Relaxed structures: HfTaC2

In HfTaC2, every Ta atom was replaced by Zr or Nb. Each began in the structure of HfTaC2, and the atoms and the lattice relaxed within its symmetry.

HfTaC2 (P4/mmm), relaxed in revPBE (Quantum ESPRESSO):
{"group": "P4/mmm", "cell": {"a": 3.236, "c": 4.554}, "sites": [["C", "1b", 0, 0, 0.5], ["C", "1c", 0.5, 0.5, 0], ["Hf", "1a", 0, 0, 0], ["Ta", "1d", 0.5, 0.5, 0.5]]}

HfZrC2 (P4/mmm), relaxed in revPBE (Quantum ESPRESSO):
{"group": "P4/mmm", "cell": {"a": 3.321, "c": 4.695}, "sites": [["C", "1b", 0, 0, 0.5], ["C", "1c", 0.5, 0.5, 0], ["Hf", "1a", 0, 0, 0], ["Zr", "1d", 0.5, 0.5, 0.5]]}

HfZrC2 (P4/mmm), relaxed in PBE (CP2K):
{"group": "P4/mmm", "cell": {"a": 3.297, "c": 4.659}, "sites": [["C", "1b", 0, 0, 0.5], ["C", "1c", 0.5, 0.5, 0], ["Hf", "1a", 0, 0, 0], ["Zr", "1d", 0.5, 0.5, 0.5]]}

HfNbC2 (P4/mmm), relaxed in revPBE (Quantum ESPRESSO):
{"group": "P4/mmm", "cell": {"a": 3.242, "c": 4.563}, "sites": [["C", "1b", 0, 0, 0.5], ["C", "1c", 0.5, 0.5, 0], ["Hf", "1a", 0, 0, 0], ["Nb", "1d", 0.5, 0.5, 0.5]]}

HfNbC2 (P4/mmm), relaxed in PBE (CP2K):
{"group": "P4/mmm", "cell": {"a": 3.219, "c": 4.531}, "sites": [["C", "1b", 0, 0, 0.5], ["C", "1c", 0.5, 0.5, 0], ["Hf", "1a", 0, 0, 0], ["Nb", "1d", 0.5, 0.5, 0.5]]}

HfZrC2 (P4/mmm), held on the lattice of HfTaC2, relaxed in PBEsol (our DFT code):
{"group": "P4/mmm", "cell": {"a": 3.198, "c": 4.5}, "sites": [["C", "1b", 0, 0, 0.5], ["C", "1c", 0.5, 0.5, 0], ["Hf", "1a", 0, 0, 0], ["Zr", "1d", 0.5, 0.5, 0.5]]}

HfZrC2 (P4/mmm), held on the lattice of HfTaC2, relaxed in revPBE (Quantum ESPRESSO):
{"group": "P4/mmm", "cell": {"a": 3.236, "c": 4.555}, "sites": [["C", "1b", 0, 0, 0.5], ["C", "1c", 0.5, 0.5, 0], ["Hf", "1a", 0, 0, 0], ["Zr", "1d", 0.5, 0.5, 0.5]]}

HfZrC2 (P4/mmm), held on the lattice of HfTaC2, relaxed in r2SCAN (our DFT code):
{"group": "P4/mmm", "cell": {"a": 3.217, "c": 4.528}, "sites": [["C", "1b", 0, 0, 0.5], ["C", "1c", 0.5, 0.5, 0], ["Hf", "1a", 0, 0, 0], ["Zr", "1d", 0.5, 0.5, 0.5]]}

HfZrC2 (P4/mmm), held on the lattice of HfTaC2, relaxed in PBE (CP2K):
{"group": "P4/mmm", "cell": {"a": 3.209, "c": 4.518}, "sites": [["C", "1b", 0, 0, 0.5], ["C", "1c", 0.5, 0.5, 0], ["Hf", "1a", 0, 0, 0], ["Zr", "1d", 0.5, 0.5, 0.5]]}
